Crystal record: Zr4Ni3PdBi4 (Fmm2)

This crystal was derived from ZrNiBi (Pmma) by replacing 25% of the Ni by Pd in an ordered pattern.

The geometry is from r2SCAN+D3(BJ) (VASP, 450 eV cutoff) under symmetry constraints. Single-point runs followed with vdW-DF2 (VASP). Values from rev-vdW-DF2 (VASP) follow a separate relaxation.

Computing times, on virtual CPUs of a shared AMD EPYC server
Method | k-points | One run
r2SCAN+D3(BJ) (VASP) | 6×6×6 | 5 min on 16 CPUs
rev-vdW-DF2 (VASP) | 6×6×6 | 2.9 min on 12 CPUs
vdW-DF2 (VASP) | 6×6×6 | 7 min on 4 CPUs
One run is the wall time to compute the 12-atom cell from scratch, at fixed geometry with those k-points, plus any analysis of its bands, orbitals and charges, which differs between methods.

A machine-learned potential finds that this structure, once disturbed, distorts and gains at least 9 meV per atom. The properties listed below are for a state with no moment on Ni. vdW-DF2 is the second nonlocal van der Waals functional, made for molecules. The density of states is a broadened average over interpolated bands, and can be 20% or more from the value at the Fermi level itself.

The crystal is orthorhombic (Fmm2). Its primitive cell in fractional coordinates:
a, b, c = 5.254, 5.254, 10.557 Å; α, β, γ = 101.04°, 101.04°, 103.33°
Pd 0.4097 0.1597 0.0694
Ni 0.9089 0.6589 0.0678
Ni 0.0821 0.3475 0.9295
Ni 0.5975 0.8321 0.9295
Zr 0.5549 0.3049 0.8509
Zr 0.046 0.796 0.8509
Zr 0.4481 0.6981 0.1462
Zr 0.9481 0.1981 0.1462
Bi 0.5505 0.3005 0.351
Bi 0.0437 0.7937 0.3374
Bi 0.9577 0.2029 0.6606
Bi 0.4529 0.7077 0.6606

Property | r2SCAN+D3(BJ) | rev-vdW-DF2 | vdW-DF2
Formation energy (eV/atom) | −0.422 | −0.415 | n/a
Volume per atom (Å³) | 22.48 | 22.70 | n/a
Density of states within 0.4 eV of E_F (states/eV per atom) | 0.62 | 0.71 | 0.73

It has no band gap in r2SCAN+D3(BJ), and the states at the Fermi level are mainly Zr d and Ni d.